Crystal record: RbNaLiAsCl6 (R3)

RbNaLiAsCl6 was modelled from RbLi2BiCl6 (R-3) by replacing Bi by As, then replacing 50% of the Li by Na in an ordered pattern.

HSE06: hybrid DFT (VASP), gave the structure
r2SCAN: meta-GGA DFT (VASP), relaxed for itself
SevenNet-l3i5+D3(BJ): machine-learned potential, relaxed for itself

Computing times, on virtual CPUs of a shared Intel Xeon server
Method | k-points | One run
HSE06 (VASP) | 3×3×3 | 4.8 min on 8 CPUs
r2SCAN (VASP) | 5×5×5 | 5.1 min on 2 CPUs
MS-B86bl (VASP) | 5×5×5 | 8.7 min on 1 CPU
LAK (VASP) | 5×5×5 | 18 min on 1 CPU
TPSSh (VASP) | 3×3×3 | 13 min on 12 CPUs
SevenNet-l3i5+D3(BJ) | n/a | under 1 s on 1 CPU
One run is the wall time to compute the 10-atom cell from scratch, at fixed geometry with those k-points, plus any analysis of its bands, orbitals and charges, which differs between methods. Semilocal runs correct the energies, forces and stresses of HSE06 (VASP) for a coarse k-mesh, and a single run's time leaves them out.

The HSE06 k-mesh is coarse, which can put its gap about 0.05 eV off.

{"space_group": "R3 (No. 146, hexagonal axes)", "abc_angstrom": [6.613, 6.613, 23.431], "angles": [90, 90, 120], "sites": [["Na", "3a", 0, 0, 0.1727], ["Li", "3a", 0, 0, 0.8253], ["Cl", "9b", 0.0121, 0.3571, 0.1059], ["Cl", "9b", 0.0142, 0.6411, 0.2272], ["Rb", "3a", 0, 0, 0.0025], ["As", "3a", 0, 0, 0.5002]]}

Rb has 6 Cl at 3.35 to 3.36 Å; Na has 6 Cl at 2.74 to 2.80 Å; Li has 6 Cl at 2.53 to 2.71 Å.

Band gap (eV): HSE06 gives 4.61, r2SCAN gives 3.98
Formation energy (eV/atom): HSE06 gives −1.444, r2SCAN gives −1.584, SevenNet-l3i5+D3(BJ) gives −1.517
Volume per atom (Å³): HSE06 gives 29.58, r2SCAN gives 29.01, SevenNet-l3i5+D3(BJ) gives 28.26
Bulk modulus (GPa): SevenNet-l3i5+D3(BJ) gives 14
Harmonic-mean electron mass (m_e): HSE06 gives 1.236

In HSE06 the gap is nearly direct.

At 0 K, SevenNet-l3i5+D3(BJ) finds no imaginary vibration in a supercell of 80 atoms. Its HSE06 energy of mixing from RbLi2AsCl6 and RbNa2AsCl6 in the R-3 structure is +5 meV/atom.